Relaxed structures: Hf2SnSSe5

In Hf2SnSSe5, one Se atom in 30 (site 3 of 3) was replaced by P, Sb or Bi. All runs used one cell of 54 atoms, in which the atoms and the lattice relaxed.

Hf2SnSSe5 (Cm), relaxed in r2SCAN+D3(BJ):
{"group": "Cm", "cell": {"a": 6.545, "b": 11.265, "c": 6.226, "beta": 90.44}, "sites": [["Hf", "4b", 0.3361, 0.3365, 0.0101], ["S", "2a", 0.4973, 0.5, 0.2288], ["Se", "2a", 0.1725, 0.5, 0.7488], ["Se", "4b", 0.0004, 0.3338, 0.2548], ["Se", "4b", 0.162, 0.1709, 0.7509], ["Sn", "2a", 0.3332, 0, 0.9909]]}

P substituting for Se (site 3 of 3) in Hf2SnSSe5 (Cm), 1 in 30, relaxed in r2SCAN+D3(BJ):
54
Lattice="0 11.2398 0 -9.8009 5.6199 -0.0348 -6.4893 0 12.3608" pbc="T T T"
Hf -8.729 7.457 0.035
Hf -8.729 15.023 0.035
Hf -2.194 3.781 0.056
Hf -2.194 7.459 0.056
Hf -5.461 9.4 0.051
Hf -5.461 13.079 0.051
S -9.776 5.62 1.398
S -3.24 5.62 1.421
S -6.511 11.24 1.409
Se -3.261 1.867 1.581
Se -6.535 3.752 1.579
Se -6.535 7.488 1.579
Se -9.797 9.373 1.556
Se -3.261 9.372 1.581
Se -9.797 13.107 1.556
Se -4.301 3.667 4.607
P -7.7 5.62 4.617
Se -10.829 7.551 4.593
Se -4.301 7.573 4.607
Se -7.568 9.321 4.618
Se -10.914 11.24 4.58
Se -4.364 11.24 4.621
Se -7.568 13.159 4.618
Se -10.829 14.929 4.593
Sn -5.556 5.62 5.986
Sn -11.925 5.62 6.092
Sn -8.697 11.24 6.137
Hf -8.655 3.838 6.192
Hf -8.655 7.402 6.192
Hf -11.975 9.41 6.216
Hf -11.975 13.069 6.216
Hf -5.432 1.845 6.251
Hf -5.432 9.395 6.251
S -13.082 11.24 7.516
S -9.771 5.62 7.603
S -6.475 11.24 7.609
Se -13.03 7.49 7.737
Se -9.785 9.357 7.742
Se -9.785 13.123 7.742
Se -13.03 14.99 7.737
Se -6.499 3.731 7.771
Se -6.499 7.509 7.771
Se -7.552 1.922 10.805
Se -10.823 3.7 10.8
Se -14.154 5.62 10.773
Se -7.625 5.62 10.79
Se -10.823 7.54 10.8
Se -14.085 9.316 10.785
Se -7.552 9.318 10.805
Se -10.894 11.24 10.782
Se -14.085 13.163 10.785
Sn -11.934 5.62 12.302
Sn -15.2 11.24 12.273
Sn -8.665 11.24 12.298

P substituting for Se (site 3 of 3) in Hf2SnSSe5 (Cm), 1 in 30, relaxed in rVV10:
54
Lattice="0 11.4217 0 -10.036 5.7109 -0.0761 -6.5921 0 12.1278" pbc="T T T"
Hf -8.952 7.563 0.03
Hf -8.952 15.28 0.03
Hf -2.247 3.861 0.082
Hf -2.247 7.56 0.082
Hf -5.596 9.564 0.053
Hf -5.596 13.279 0.053
S -9.963 5.711 1.402
S -3.269 5.711 1.442
S -6.622 11.422 1.406
Se -10.035 9.512 1.546
Se -10.035 13.331 1.546
Se -3.348 1.914 1.592
Se -6.699 3.801 1.585
Se -6.699 7.621 1.585
Se -3.348 9.508 1.592
P -8.012 5.711 4.374
Se -11.052 7.726 4.435
Se -11.208 11.422 4.412
Se -11.052 15.117 4.435
Se -4.33 3.716 4.481
Se -4.33 7.705 4.481
Se -7.687 9.422 4.452
Se -4.513 11.422 4.46
Se -7.687 13.422 4.452
Sn -5.799 5.711 5.631
Sn -12.218 5.711 5.873
Sn -8.919 11.422 5.911
Hf -8.86 3.894 6.072
Hf -8.86 7.528 6.072
Hf -5.546 1.854 6.168
Hf -12.256 9.6 6.152
Hf -5.546 9.567 6.168
Hf -12.256 13.243 6.152
S -9.935 5.711 7.469
S -13.195 11.422 7.504
S -6.554 11.422 7.516
Se -6.62 3.845 7.612
Se -13.33 7.618 7.616
Se -6.62 7.576 7.612
Se -9.964 9.486 7.63
Se -9.964 13.357 7.63
Se -13.33 15.226 7.616
Se -7.644 1.994 10.548
Se -10.991 3.722 10.526
Se -14.488 5.711 10.482
Se -7.805 5.711 10.508
Se -10.991 7.7 10.526
Se -14.334 9.423 10.497
Se -7.644 9.428 10.548
Se -11.137 11.422 10.498
Se -14.334 13.42 10.497
Sn -15.537 11.422 11.936
Sn -12.189 5.711 11.989
Sn -8.837 11.422 12.005

Sb substituting for Se (site 3 of 3) in Hf2SnSSe5 (Cm), 1 in 30, relaxed in r2SCAN+D3(BJ):
54
Lattice="0 11.4813 0 -9.8537 5.7407 -0.0985 -6.4469 0 12.2872" pbc="T T T"
Sn -8.792 11.481 -0.065
Hf -2.227 3.886 0.063
Hf -2.227 7.595 0.063
Hf -5.498 9.597 0.083
Hf -5.498 13.366 0.083
S -9.848 5.741 1.275
S -3.279 5.741 1.408
S -6.572 11.481 1.388
Se -6.639 3.833 1.536
Se -6.639 7.649 1.536
Se -9.882 9.541 1.501
Se -9.882 13.421 1.501
Se -3.315 1.911 1.56
Se -3.315 9.57 1.56
Sb -9.04 5.741 3.602
Se -4.121 3.619 4.508
Se -10.577 7.702 4.484
Se -4.121 7.862 4.508
Se -10.577 15.261 4.484
Se -7.439 9.431 4.576
Se -10.874 11.481 4.603
Se -4.287 11.481 4.621
Se -7.439 13.531 4.576
Sn -5.484 5.741 5.805
Sn -11.921 5.741 6.087
Hf -12.105 9.689 6.125
Sn -8.556 11.481 6.056
Hf -12.105 13.273 6.125
Hf -5.306 1.87 6.222
Hf -5.306 9.612 6.222
Hf -8.586 3.529 6.427
Hf -8.586 7.952 6.427
S -9.365 5.741 7.232
S -13.249 11.481 7.379
S -6.394 11.481 7.536
Se -12.986 7.731 7.652
Se -9.881 9.635 7.738
Se -9.881 13.328 7.738
Se -12.986 15.232 7.652
Se -6.431 3.696 7.771
Se -6.431 7.785 7.771
Se -14.198 5.741 10.687
Se -14.069 9.548 10.683
Se -11.012 11.481 10.68
Se -14.069 13.415 10.683
Se -7.537 1.958 10.788
Se -10.813 3.749 10.754
Se -7.6 5.741 10.751
Se -10.813 7.732 10.754
Se -7.537 9.523 10.788
Sn -8.83 11.481 12.14
Sn -11.934 5.741 12.191
Hf -15.197 7.732 12.167
Hf -15.197 15.231 12.167

Sb substituting for Se (site 3 of 3) in Hf2SnSSe5 (Cm), 1 in 30, relaxed in rVV10:
54
Lattice="0 11.6606 0 -10.0341 5.8303 -0.0915 -6.5732 0 12.2376" pbc="T T T"
Hf -2.273 3.967 0.086
Hf -2.273 7.693 0.086
Hf -5.596 9.761 0.129
Hf -5.596 13.56 0.129
S -9.996 5.83 1.256
S -3.296 5.83 1.448
S -6.652 11.661 1.439
Se -10.067 9.667 1.537
Se -10.067 13.655 1.537
Se -3.373 1.956 1.591
Se -6.775 3.886 1.569
Se -6.775 7.774 1.569
Se -3.373 9.705 1.591
Sb -9.118 5.83 3.588
Se -10.76 7.84 4.426
Se -10.76 15.481 4.426
Se -4.173 3.647 4.467
Se -4.173 8.013 4.467
Se -7.556 9.527 4.523
Se -7.556 13.794 4.523
Se -11.135 11.661 4.556
Se -4.429 11.661 4.556
Sn -5.559 5.83 5.787
Sn -12.166 5.83 6.03
Sn -8.73 11.661 6.016
Hf -12.338 9.845 6.137
Hf -12.338 13.476 6.137
Hf -5.418 1.89 6.224
Hf -5.418 9.77 6.224
Hf -8.765 3.576 6.419
Hf -8.765 8.085 6.419
S -9.508 5.83 7.208
S -13.467 11.661 7.422
S -6.472 11.661 7.557
Se -13.249 7.862 7.683
Se -13.249 15.459 7.683
Se -6.571 3.745 7.783
Se -6.571 7.915 7.783
Se -10.086 9.758 7.775
Se -10.086 13.563 7.775
Se -14.519 5.83 10.572
Se -7.807 5.83 10.649
Se -14.305 9.674 10.603
Se -11.278 11.661 10.604
Se -14.305 13.647 10.603
Se -7.667 2.042 10.691
Se -11.001 3.766 10.678
Se -11.001 7.895 10.678
Se -7.667 9.618 10.691
Sn -9.002 11.661 12.032
Sn -12.183 5.83 12.078
Hf -15.484 7.86 12.102
Sn -15.554 11.661 12.146
Hf -15.484 15.461 12.102

Bi substituting for Se (site 3 of 3) in Hf2SnSSe5 (Cm), 1 in 30, relaxed in r2SCAN+D3(BJ):
54
Lattice="0 11.5081 0 -9.8067 5.754 -0.6413 -5.7572 0 12.1944" pbc="T T T"
Hf -5.755 9.673 -0.331
Hf -5.755 13.343 -0.331
Hf -2.537 3.886 -0.114
Hf -2.537 7.622 -0.114
Sn -2.598 11.508 -0.139
S -10.129 5.754 0.835
Se -10.258 9.56 0.91
S -6.927 11.508 0.937
Se -10.258 13.456 0.91
Se -6.975 3.826 1.078
S -3.699 5.754 1.142
Se -6.975 7.683 1.078
Se -3.757 1.996 1.355
Se -3.757 9.512 1.355
Bi -8.295 5.754 2.724
Se -9.845 7.741 4.233
Se -10.045 11.508 4.162
Se -9.845 15.275 4.233
Se -6.707 9.463 4.389
Se -6.707 13.553 4.389
Se -3.405 3.634 4.468
Se -3.405 7.874 4.468
Se -3.467 11.508 4.586
Sn -11.172 5.754 5.629
Hf -11.371 9.687 5.583
Hf -11.371 13.329 5.583
Sn -4.781 5.754 5.721
Sn -7.885 11.508 5.802
Hf -4.634 1.88 6.122
Hf -4.634 9.628 6.122
Hf -7.945 3.54 6.187
Hf -7.945 7.968 6.187
S -12.57 11.508 6.801
S -8.797 5.754 6.985
Se -12.34 7.715 7.115
Se -12.34 15.301 7.115
Se -9.28 9.685 7.414
S -5.791 11.508 7.362
Se -9.28 13.331 7.414
Se -5.829 3.699 7.611
Se -5.829 7.809 7.611
Se -13.74 5.754 10.116
Se -13.577 9.539 10.146
Se -13.577 13.478 10.146
Se -10.325 3.72 10.324
Se -10.325 7.788 10.324
Se -10.409 11.508 10.322
Se -7.165 5.754 10.537
Se -7.083 2.008 10.57
Se -7.083 9.5 10.57
Hf -14.867 7.719 11.534
Hf -14.867 15.297 11.534
Sn -11.478 5.754 11.625
Sn -14.84 11.508 11.575

Bi substituting for Se (site 3 of 3) in Hf2SnSSe5 (Cm), 1 in 30, relaxed in rVV10:
54
Lattice="0 11.6717 0 -10.0024 5.8359 -0.2798 -6.3216 0 12.195" pbc="T T T"
Hf -2.373 3.973 0.028
Hf -2.373 7.699 0.028
Hf -5.679 9.8 -0.005
Hf -5.679 13.543 -0.005
S -10.088 5.836 1.11
Se -10.186 9.66 1.327
S -6.762 11.672 1.302
Se -10.186 13.683 1.327
Se -6.901 3.91 1.44
S -3.448 5.836 1.355
Se -6.901 7.762 1.44
Se -3.517 1.999 1.539
Se -3.517 9.672 1.539
Bi -8.476 5.836 3.176
Se -10.825 11.672 4.348
Se -3.976 3.669 4.441
Se -10.481 7.846 4.37
Se -3.976 8.003 4.441
Se -10.481 15.497 4.37
Se -7.324 9.542 4.473
Se -4.137 11.672 4.523
Se -7.324 13.802 4.473
Sn -11.853 5.836 5.812
Sn -5.301 5.836 5.839
Hf -12.045 9.823 5.869
Sn -8.511 11.672 5.937
Hf -12.045 13.521 5.869
Hf -5.178 1.889 6.18
Hf -5.178 9.783 6.18
Hf -8.561 3.581 6.356
Hf -8.561 8.09 6.356
S -9.31 5.836 7.161
S -13.15 11.672 7.188
Se -12.986 7.832 7.451
S -6.266 11.672 7.49
Se -12.986 15.511 7.451
Se -6.347 3.748 7.726
Se -6.347 7.923 7.726
Se -9.889 9.79 7.668
Se -9.889 13.553 7.668
Se -14.337 5.836 10.346
Se -14.098 9.648 10.427
Se -14.098 13.696 10.427
Se -10.822 3.736 10.531
Se -10.822 7.936 10.531
Se -11.051 11.672 10.492
Se -7.52 2.056 10.593
Se -7.652 5.836 10.559
Se -7.52 9.616 10.593
Sn -11.999 5.836 11.859
Hf -15.386 7.832 11.851
Sn -15.391 11.672 11.909
Hf -15.386 15.511 11.851
Sn -8.822 11.672 12.032
